Computed properties of Sc5PtAg4 (P4/mmm)

This crystal was built from Sc5NiAg4 (P4/mmm) by replacing Ni by Pt.

The geometry is from r2SCAN (our DFT code, 500 eV cutoff) under symmetry constraints. Values from PBEsol (our DFT code), the machine-learned potential PET-OMat-S and MS1 (VASP) follow a separate relaxation.

Computing times, on virtual CPUs of a shared AMD EPYC server
Method | k-points | One run
r2SCAN (our DFT code) | 10×10×2 | 73 s on 1 CPU
PBEsol (our DFT code) | 10×10×2 | 44 s on 1 CPU
SCAN (VASP) | 10×10×2 | not given
MS1 (VASP) | 10×10×2 | not given
PET-OMat-S | n/a | under 1 s on 1 CPU
One run is the wall time to compute the 10-atom cell from scratch, at fixed geometry with those k-points, plus any analysis of its bands, orbitals and charges, which differs between methods.

MS1 is a meta-GGA “made simple”, with one fitted parameter. The density of states is a broadened average over interpolated bands, and can be 20% or more from the value at the Fermi level itself.

Property | r2SCAN | PBEsol | PET-OMat-S | MS1
Formation energy (eV/atom) | −0.497 | −0.490 | −0.478 | −0.583
Volume per atom (Å³) | 19.45 | 18.92 | 19.85 | 19.50
Bulk modulus (GPa) | 98 | 101 | 85 | n/a
Density of states at E_F (states/eV per atom) | 0.74 | 0.86 | n/a | 0.69
Shear modulus (GPa) | 39 | 39 | 27 | n/a
Debye temperature from elasticity (K) | 288 | 287 | 239 | n/a
Highest phonon at Γ (cm⁻¹) | n/a | 263 | 234 | n/a

It has no band gap in r2SCAN, and the states at the Fermi level are mainly Sc d. With 13×13×3 k-points in place of 10×10×2, r2SCAN gives a density of states at E_F of 0.68 states/eV per atom.

At 0 K, PBEsol finds no imaginary vibration at the zone centre, though PET-OMat-S finds a vibration that is very soft or unstable.

data_Sc5PtAg4
_symmetry_space_group_name_H-M 'P4/mmm'
_symmetry_Int_Tables_number 123
_cell_length_a 3.382
_cell_length_b 3.382
_cell_length_c 17
_cell_angle_alpha 90
_cell_angle_beta 90
_cell_angle_gamma 90
loop_
_atom_site_label
_atom_site_fract_x
_atom_site_fract_y
_atom_site_fract_z
Sc1 0 0 0
Sc2 0 0 0.2032
Sc3 0 0 0.4088
Pt1 0.5 0.5 0.5
Ag1 0.5 0.5 0.1006
Ag2 0.5 0.5 0.3052